Relaxed structures: BeZnO2

A uniaxial stress strained BeZnO2 along [1-100]. Positive strain is tensile. The atoms and the rest of the lattice relaxed, so that the only stress is the imposed one.

BeZnO2 (P3m1), relaxed in PBE (VASP):
{"group": "P3m1", "cell": {"a": 2.971, "c": 5.013}, "sites": [["Be", "1b", "1/3", "2/3", 0.0103], ["O", "1b", "1/3", "2/3", 0.3283], ["O", "1c", "2/3", "1/3", 0.9047], ["Zn", "1c", "2/3", "1/3", 0.5117]]}

BeZnO2 (P3m1), -0.5% uniaxial strain along [1-100], relaxed in PBE (VASP):
{"group": "Cm", "cell": {"a": 5.121, "b": 2.978, "c": 5.017, "beta": 90.05}, "sites": [["Be", "2a", 0.334, 0, 0.9897], ["O", "2a", 0.1666, 0.5, 0.0954], ["O", "2a", 0.3324, 0, 0.6719], ["Zn", "2a", 0.167, 0.5, 0.488]]}

BeZnO2 (P3m1), -1% uniaxial strain along [1-100], relaxed in PBE (VASP):
{"group": "Cm", "cell": {"a": 5.095, "b": 2.984, "c": 5.02, "beta": 90.09}, "sites": [["Be", "2a", 0.3345, 0, 0.9897], ["O", "2a", 0.1666, 0.5, 0.0955], ["O", "2a", 0.3315, 0, 0.6721], ["Zn", "2a", 0.1674, 0.5, 0.4877]]}

BeZnO2 (P3m1), -1.5% uniaxial strain along [1-100], relaxed in PBE (VASP):
{"group": "Cm", "cell": {"a": 5.069, "b": 2.991, "c": 5.024, "beta": 90.13}, "sites": [["Be", "2a", 0.335, 0, 0.9896], ["O", "2a", 0.1667, 0.5, 0.0956], ["O", "2a", 0.3305, 0, 0.6723], ["Zn", "2a", 0.1678, 0.5, 0.4874]]}

BeZnO2 (P3m1), -1.5% uniaxial strain along [1-100], other dimensions held, relaxed in PBE (VASP):
{"group": "Cm", "cell": {"a": 5.069, "b": 2.971, "c": 5.013, "beta": 90.0}, "sites": [["Be", "2a", 0.3342, 0, 0.0101], ["O", "2a", 0.1666, 0.5, 0.9045], ["O", "2a", 0.3314, 0, 0.3274], ["Zn", "2a", 0.1678, 0.5, 0.513]]}
